Cr5B4C2 (Cmmm)

The starting structure is that of Nb5B6 (Cmmm), with Nb replaced by Cr, and the B on one of its sites replaced by C.

Method
VASP relaxed the atoms and the lattice in PBE, with PBE PAW potentials (B, C, Cr_pv), a 520 eV cutoff, Gaussian smearing of 0.1 eV and 9×9×2 k-points along the computed cell's own vectors. The spins are collinear and spin–orbit coupling is left out, so no moment has an orbital part. An atom's moment is the part within a sphere round it, so the atoms' moments needn't add up to the cell's. In a test, such moments on V to Ni lay typically 0.2 to 0.4 μB from measured ordered moments. In a test, a search of spin orders like the one below ended with antiparallel spins for three in four known antiferromagnets, and with parallel ones for seven in eight ferromagnets.

Computing times, on virtual CPUs of a shared Intel Xeon server
Method | k-points | Work | Runs | Total CPU time
PBE (VASP) | 9×9×2 | 1 cell of 22 atoms, relaxed | 24 | 36 h
A total includes any relaxation, mostly from another method's geometry, and further runs for band edges, spin states, other properties or references, whose cells and meshes can differ.

A machine-learned potential finds that the relaxed structure, once disturbed, distorts and gains about 95 meV per atom or more. The PBE formation energy is against the pure elements, each relaxed by the same method, and has no fitted corrections. In a test on known compounds, such values lay typically 0.05 eV per atom from measured enthalpies, and over 0.18 in one case of ten. It doesn't show whether the crystal is stable against other compounds.

Structure
The crystal is orthorhombic (Cmmm). Its 22-atom cell in fractional coordinates:
a, b, c = 2.86, 3.102, 19.974 Å; α, β, γ = 90°, 90°, 90°
B 0 0.5 0.0844
B 0.5 0.5 0.4156
B 0 0 0.2761
B 0.5 0 0.2239
B 0.5 0.5 0.5844
B 0 0.5 0.9156
B 0.5 0 0.7761
B 0 0 0.7239
C 0 0.5 0.4606
C 0.5 0.5 0.0394
C 0.5 0.5 0.9606
C 0 0.5 0.5394
Cr 0 0 0
Cr 0 0 0.388
Cr 0.5 0 0.112
Cr 0 0.5 0.195
Cr 0.5 0.5 0.305
Cr 0.5 0 0.5
Cr 0.5 0 0.888
Cr 0 0 0.612
Cr 0.5 0.5 0.695
Cr 0 0.5 0.805

Spin moments in μB, in the same order of atoms:
PBE: 0.01 −0.01 −0.01 0.01 −0.01 0.01 0.01 −0.01 0.01 −0.01 −0.01 0.01 1.55 0.74 −0.74 0.02 −0.02 −1.55 −0.74 0.74 −0.02 0.02

Results
Net spin moment of the 22-atom cell: PBE gives 0.00 μB
Formation energy: PBE gives −0.093 eV/atom
Volume: PBE gives 8.05 Å³ per atom

In PBE the state given has antiparallel spins that cancel, and no gap or one of under 0.1 eV. Its spins started with sizes of 3 μB on some of the Cr. The cell was doubled to hold this order. The crystal was first relaxed from a start with parallel spins, and two other patterns of signs were then tried at that geometry. The lower lay 1 meV per atom of Cr below the first state, so it was relaxed in its turn and is the one given. The first had parallel spins, with a net moment of 5.11 μB for this cell. So small a difference leaves the true order open. The relaxation kept the symmetry of the atoms and their starting spins. Any distortions of under 0.02 Å were then averaged out.